Computed properties of Mg3SnPb2As3Sb3 (Cm)

This crystal was modelled from CdSnAsSb (R3m) by replacing 66.7% of the Sn by Pb in an ordered pattern, then replacing Cd by Mg.

r2SCAN: meta-GGA DFT (our DFT code), gave the structure
PBEsol: plane-wave DFT (our DFT code), relaxed for itself
PET-MAD-S 1.6: machine-learned potential, relaxed for itself
SG4: plane-wave DFT (VASP), relaxed for itself

Computing times, on virtual CPUs of a shared AMD EPYC server
Method | k-points | One run
r2SCAN (our DFT code) | 4×5×5 | 3.2 min on 2 CPUs
PBEsol (our DFT code) | 4×5×5 | 3.3 min on 1 CPU
SG4 (VASP) | 4×5×5 | not given
HSE06 (our DFT code) | 4×5×5 | 2.9 min on 8 CPUs
PET-MAD-S 1.6 | n/a | under 1 s on 1 CPU
One run is the wall time to compute the 12-atom cell from scratch, at fixed geometry with those k-points, plus any analysis of its bands, orbitals and charges, which differs between methods.

SG4 is a GGA for solids, built on the semiclassical atom's expansion to fourth order.

Property | r2SCAN | PBEsol | PET-MAD-S 1.6 | SG4
Formation energy (eV/atom) | −0.251 | −0.102 | −0.247 | −0.045
Volume per atom (Å³) | 31.83 | 31.26 | 31.95 | 30.98
Bulk modulus (GPa) | 39 | 37 | 37 | n/a
Shear modulus (GPa) | 17 | 12 | 15 | n/a
Debye temperature from elasticity (K) | 188 | 160 | 179 | n/a
Highest TO phonon at Γ (cm⁻¹) | n/a | 295 | 293 | n/a

It has no band gap in r2SCAN.

At 0 K, PBEsol finds no imaginary vibration at the zone centre.

Monoclinic, Cm (No. 8), with a = 7.753 Å, b = 13.426 Å, c = 7.783 Å, β = 109.5°
As 4b (0.350, 0.3331, 0.051), 2a (0.355, 0, 0.068)
Mg 2a (0.002, 0, 0.002), 4b (0.500, 0.1656, 0.003)
Pb 4b (0.472, 0.3333, 0.414)
Sn 2a (0.473, 0, 0.418)
Sb 2a (0.859, 0, 0.597), 4b (0.370, 0.1630, 0.597)

Mg has 3 As at 2.61 to 2.62 and 1 Sb at 2.98 Å; Sn has 1 As at 2.57 and 3 Sb at 2.85 Å.